Crystal record: NaBiHf2O6 (Fm-3m)

This crystal was built from NaLaTi2O6 (Fm-3m; itself made from NaLaHf2O6 by substitution) by replacing La by Bi, then replacing Ti by Hf.

How was it computed?
VASP relaxed the cell in r2SCAN, with PBE PAW potentials (O, Na_pv, Hf_pv, Bi_d), a 520 eV cutoff, Gaussian smearing of 0.1 eV. That geometry also served for the hybrid HSE03 (VASP). A copy was also relaxed with PBEsol (Quantum ESPRESSO) and the machine-learned potential SevenNet-l3i5.

Computing times, on virtual CPUs of a shared Intel Xeon server
Method | k-points | One run
r2SCAN (VASP) | 8×8×8 | not given
r2SCAN (GPAW) | 8×8×8 | 5.8 min on 8 CPUs
PBEsol (Quantum ESPRESSO) | 8×8×8 | not given
LAK (VASP) | 8×8×8 | not given
HSE03 (VASP) | 4×4×4 | not given
SevenNet-l3i5 | n/a | under 1 s on 1 CPU
One run is the wall time to compute the 10-atom cell from scratch, at fixed geometry with those k-points, plus any analysis of its bands, orbitals and charges, which differs between methods.

A machine-learned potential finds that this structure, once disturbed, distorts and gains at least 169 meV per atom. Spin-orbit coupling is left out of the properties listed below, though the crystal holds Bi.

What does the calculation predict?
Method | Band gap (eV) | Formation energy (eV/atom) | Volume per atom (Å³) | Bulk modulus (GPa)
r2SCAN | 1.40 | −2.779 | 13.50 | n/a
HSE03 | 1.95 | n/a | n/a | n/a
PBEsol | 0.99 | −2.556 | 13.43 | n/a
SevenNet-l3i5 | n/a | −2.525 | 13.88 | 169

In r2SCAN the gap is nearly direct; the valence edge is mainly O p; the conduction edge is mainly Bi p.

What is known of its stability?
At 0 K, SevenNet-l3i5 finds it unstable, with imaginary vibration at the zone centre (down to 267i cm⁻¹).

Where are the atoms?
The crystal is cubic (Fm-3m). Its primitive cell in POSCAR format:
NaBiHf2O6
1.0
0 4.0717 4.0717
4.0717 0 4.0717
4.0717 4.0717 0
O Na Hf Bi
6 1 2 1
Direct
0.5 0.5 0
0 0 0.5
0 0.5 0.5
0.5 0 0
0.5 0 0.5
0 0.5 0
0.5 0.5 0.5
0.25 0.25 0.25
0.75 0.75 0.75
0 0 0

Hf has 6 O at 2.04 Å.